Crystal record: Be4Zn6Se3STe6 (Pm)

Be4Zn6Se3STe6 was derived from Mg2Zn3Se2Te3 (R3m; itself made from ZnTe by substitution) by replacing Mg by Be, then replacing 25% of the Se by S in an ordered pattern.

The geometry is from PBE (420 eV cutoff) under symmetry constraints. Values from the machine-learned potential PET-MAD-S 1.6 follow a separate relaxation.

Computing times, on virtual CPUs of a shared Intel Xeon (Granite Rapids) server
Method | k-points | One run
PBE | 5×3×1 | 4.1 min on 1 CPU
PET-MAD-S 1.6 | n/a | under 1 s on 1 CPU
One run is the wall time to compute the 20-atom cell from scratch, at fixed geometry with those k-points, plus any analysis of its bands, orbitals and charges, which differs between methods.

A machine-learned potential finds that this structure, once disturbed, distorts and gains at least 14 meV per atom. Spin-orbit coupling is left out of the properties listed below, though the crystal holds Te. The formation energy's elemental references include the S8 molecule.

The crystal is monoclinic (Pm). Its primitive cell in POSCAR format:
Be4Zn6Se3STe6
1.0
-2.0482 3.5477 0
6.1233 3.5353 -0.003
-2.0349 -1.1749 -16.6774
Be Zn S Se Te
4 6 1 3 6
Direct
0 0.6923 0.1085
0.5 0.2156 0.1083
0.5 0.5888 0.271
0 0.0929 0.2773
0 0.4952 0.4807
0.5 0.9915 0.4817
0 0.8999 0.7045
0.5 0.4019 0.7022
0.5 0.8103 0.9283
0 0.3079 0.9244
0.5 0.545 0.1448
0 0.0503 0.1443
0.5 0.1617 0.9752
0 0.6565 0.9764
0 0.4425 0.3225
0.5 0.939 0.3235
0 0.8486 0.5468
0.5 0.3483 0.5444
0.5 0.7556 0.769
0 0.2562 0.7661

Property | Method and value
Band gap (eV) | PBE gives 0.76
Formation energy (eV/atom) | PBE gives −0.492, PET-MAD-S 1.6 gives −0.639
Volume per atom (Å³) | PBE gives 24.15, PET-MAD-S 1.6 gives 23.56
Bulk modulus (GPa) | PET-MAD-S 1.6 gives 55

In PBE the gap is direct in this ordered cell; the valence edge is mainly Te p.

At 0 K, PET-MAD-S 1.6 finds no imaginary vibration in a supercell of 40 atoms.